Computed properties of SrCa3Zn (Cm)

The starting structure is a calculated one from the Alexandria database (agm005748956).

Our DFT code relaxed the cell in r2SCAN, with our DFT code's soft PAW datasets, plane waves to 500 eV, Gaussian smearing of 0.1 eV. That geometry also served for the hybrid HSE06 (our DFT code). A copy was also relaxed with PBEsol (our DFT code).

Computing times, on virtual CPUs of a shared AMD EPYC server
Method | k-points | One run
r2SCAN (our DFT code) | 8×8×3 | 2.3 min on 2 CPUs
r2SCAN (GPAW) | 8×8×3 | not given
PBEsol (our DFT code) | 8×8×3 | 2.6 min on 1 CPU
HSE06 (our DFT code) | 8×8×3 | 1.7 min on 12 CPUs
HSE12s (our DFT code) | 8×8×3 | 2.1 min on 12 CPUs
One run is the wall time to compute the 10-atom cell from scratch, at fixed geometry with those k-points, plus any analysis of its bands, orbitals and charges, which differs between methods.

HSE06 tends to make a metal's bands too wide and its moments too large, so a GGA is often nearer to measurement. The density of states is a broadened average over interpolated bands, and can be 20% or more from the value at the Fermi level itself.

The crystal is monoclinic (Cm). Its primitive cell in extended XYZ format, in Å:
10
Lattice="-6.7948 -2.1064 0.0472 -6.7948 2.1064 0.0472 5.6106 0 -13.4938" pbc="T T T"
Ca 1.786 0 -8.436
Ca 1.765 0 -12.155
Ca -3.855 0 -5.203
Ca -2.089 0 -10.179
Ca -9.814 0 -1.91
Ca -7.916 0 -7.141
Zn -5.209 0 -1.953
Zn -6.553 0 -10.198
Sr -13.587 0 0.093
Sr -0.059 0 -3.904

At 0 K, PBEsol finds no imaginary vibration at the zone centre.

Formation energy (eV/atom): r2SCAN gives −0.077, PBEsol gives −0.062
Volume per atom (Å³): r2SCAN gives 38.51, PBEsol gives 36.44
Bulk modulus (GPa): PBEsol gives 20
Density of states at E_F (states/eV per atom): r2SCAN gives 1.14, HSE06 gives 0.93, PBEsol gives 1.29
Shear modulus (GPa): PBEsol gives 8
Debye temperature from elasticity (K): PBEsol gives 179

It has no band gap in r2SCAN. It has none in HSE06 or HSE12s either. r2SCAN+D4 in our DFT code has no result, as its dispersion term jumps near this geometry.